In2Al2As2SbP (Pm)

This crystal was built from InAlAsSb (Pmn21; itself made from InAs by substitution) by replacing 50% of the Sb by P in an ordered pattern.

The geometry is from PBE (VASP, 450 eV cutoff) under symmetry constraints. Single-point runs followed with the hybrid HSE06@PBE (GPAW). Values from the machine-learned potential PET-MAD-S 1.6+D3(BJ) follow a separate relaxation.

Computing times, on virtual CPUs of a shared server
Method | k-points | One run
PBE (VASP) | 6×3×4 | not given
r2SCAN+D3(BJ) (GPAW) | 6×3×4 | 7.7 min on 2 CPUs
HSE06@PBE (GPAW) | 4×2×3 | 1.9 min on 2 CPUs
PET-MAD-S 1.6+D3(BJ) | n/a | under 1 s on 1 CPU
One run is the wall time to compute the 8-atom cell from scratch, at fixed geometry with those k-points, plus any analysis of its bands, orbitals and charges, which differs between methods.

The formation energy's elemental references include orthorhombic P.

data_In2Al2As2SbP
_symmetry_space_group_name_H-M 'Pm'
_symmetry_Int_Tables_number 6
_cell_length_a 6.012
_cell_length_b 4.251
_cell_length_c 8.51
_cell_angle_alpha 90
_cell_angle_beta 90.31
_cell_angle_gamma 90
loop_
_atom_site_label
_atom_site_fract_x
_atom_site_fract_y
_atom_site_fract_z
Al1 0.784 0 0.8883
Al2 0.2292 0.5 0.1289
As1 0.4788 0.5 0.3592
As2 0.9811 0 0.6302
In1 0.7441 0 0.3599
In2 0.2455 0.5 0.6222
P1 0.0185 0 0.1195
Sb1 0.5188 0.5 0.8918

Property | Method and value
Band gap (eV) | PBE gives 0.31, HSE06@PBE gives 0.91
Formation energy (eV/atom) | PBE gives −0.286, PET-MAD-S 1.6+D3(BJ) gives −0.389
Volume per atom (Å³) | PBE gives 27.18, PET-MAD-S 1.6+D3(BJ) gives 26.02
Bulk modulus (GPa) | PBE gives 56, PET-MAD-S 1.6+D3(BJ) gives 61

In PBE the gap is nearly direct; the valence edge is mainly As p and Sb p.

At 0 K, PBE finds no imaginary vibration at the zone centre. Its PBE energy of mixing from InAlAsSb and InAlAsP in the Pmn21 structure is +19 meV/atom.